Relaxed structures: Ca2YZn3

Films of Ca2YZn3 with (110) faces were cut to different thicknesses. Each has the bulk's composition, and bare surfaces. The in-plane lattice was held at the bulk's, and all atoms relaxed.

Ca2YZn3 (P4/mmm), relaxed in PBEsol:
{"group": "P4/mmm", "cell": {"a": 3.566, "c": 10.816}, "sites": [["Ca", "2g", 0, 0, 0.3307], ["Y", "1a", 0, 0, 0], ["Zn", "1d", 0.5, 0.5, 0.5], ["Zn", "2h", 0.5, 0.5, 0.1552]]}

The (110) surface of Ca2YZn3 (P4/mmm), 5.0 Å film, relaxed in r2SCAN:
12
Lattice="10.9309 0 0 0 5.1045 0 0 0 15.5217" pbc="T T F"
Ca 3.596 2.552 6.32
Ca 7.335 2.552 6.32
Y 0 2.552 6.553
Zn 1.744 0 6.71
Zn 9.187 0 6.71
Zn 5.465 0 6.87
Zn 5.465 2.552 8.652
Zn 1.744 2.552 8.812
Zn 9.187 2.552 8.812
Y 0 0 8.968
Ca 3.596 0 9.202
Ca 7.335 0 9.202

The (110) surface of Ca2YZn3 (P4/mmm), 5.0 Å film, relaxed in PBEsol:
12
Lattice="10.8161 0 0 0 5.0434 0 0 0 15.5217" pbc="T T F"
Ca 3.561 2.522 6.311
Ca 7.255 2.522 6.311
Y 0 2.522 6.57
Zn 1.739 0 6.734
Zn 9.077 0 6.734
Zn 5.408 0 6.902
Zn 5.408 2.522 8.62
Zn 1.739 2.522 8.788
Zn 9.077 2.522 8.788
Y 0 0 8.952
Ca 3.561 0 9.211
Ca 7.255 0 9.211

The (110) surface of Ca2YZn3 (P4/mmm), 7.6 Å film, relaxed in r2SCAN:
18
Lattice="10.9309 0 0 0 5.1045 0 0 0 18.0434" pbc="T T F"
Ca 3.6 2.552 6.366
Ca 7.331 2.552 6.366
Zn 1.672 0 6.6
Zn 5.465 0 6.63
Zn 9.259 0 6.6
Y 0 2.552 6.601
Y 0 0 9.022
Ca 3.6 0 9.022
Ca 7.331 0 9.022
Zn 1.772 2.552 9.022
Zn 5.465 2.552 9.022
Zn 9.159 2.552 9.022
Zn 1.672 0 11.444
Zn 5.465 0 11.413
Zn 9.259 0 11.444
Y 0 2.552 11.443
Ca 3.6 2.552 11.678
Ca 7.331 2.552 11.678

The (110) surface of Ca2YZn3 (P4/mmm), 7.6 Å film, relaxed in PBEsol:
18
Lattice="10.8161 0 0 0 5.0434 0 0 0 18.0434" pbc="T T F"
Ca 3.562 2.522 6.391
Ca 7.254 2.522 6.391
Zn 1.657 0 6.638
Zn 9.159 0 6.638
Y 0 2.522 6.627
Zn 5.408 0 6.667
Y 0 0 9.022
Ca 3.564 0 9.022
Ca 7.252 0 9.022
Zn 1.753 2.522 9.022
Zn 5.408 2.522 9.022
Zn 9.063 2.522 9.022
Zn 1.657 0 11.405
Zn 5.408 0 11.376
Zn 9.159 0 11.405
Y 0 2.522 11.416
Ca 3.562 2.522 11.653
Ca 7.254 2.522 11.653

The (110) surface of Ca2YZn3 (P4/mmm), 10.1 Å film, relaxed in r2SCAN:
24
Lattice="10.9309 0 0 0 5.1045 0 0 0 20.5651" pbc="T T F"
Ca 3.591 2.552 6.285
Ca 7.34 2.552 6.285
Y 0 2.552 6.537
Zn 1.651 0 6.654
Zn 5.465 0 6.682
Zn 9.28 0 6.654
Zn 5.465 2.552 8.717
Zn 1.769 2.552 8.845
Zn 9.162 2.552 8.845
Ca 3.626 0 9.049
Ca 7.305 0 9.049
Y 0 0 9.088
Y 0 2.552 11.477
Ca 3.626 2.552 11.516
Ca 7.305 2.552 11.516
Zn 1.769 0 11.72
Zn 9.162 0 11.72
Zn 5.465 0 11.848
Zn 1.651 2.552 13.911
Zn 5.465 2.552 13.883
Zn 9.28 2.552 13.911
Y 0 0 14.028
Ca 3.591 0 14.28
Ca 7.34 0 14.28

The (110) surface of Ca2YZn3 (P4/mmm), 10.1 Å film, relaxed in PBEsol:
24
Lattice="10.8161 0 0 0 5.0434 0 0 0 20.5651" pbc="T T F"
Ca 3.553 2.522 6.322
Ca 7.263 2.522 6.322
Y 0 2.522 6.589
Zn 1.639 0 6.71
Zn 5.408 0 6.718
Zn 9.177 0 6.71
Zn 5.408 2.522 8.742
Zn 1.752 2.522 8.869
Zn 9.064 2.522 8.869
Y 0 0 9.108
Ca 3.592 0 9.066
Ca 7.224 0 9.066
Y 0 2.522 11.457
Ca 3.592 2.522 11.499
Ca 7.224 2.522 11.499
Zn 1.752 0 11.696
Zn 9.064 0 11.696
Zn 5.408 0 11.823
Zn 5.408 2.522 13.847
Zn 1.639 2.522 13.855
Zn 9.177 2.522 13.855
Y 0 0 13.977
Ca 3.553 0 14.244
Ca 7.263 0 14.244
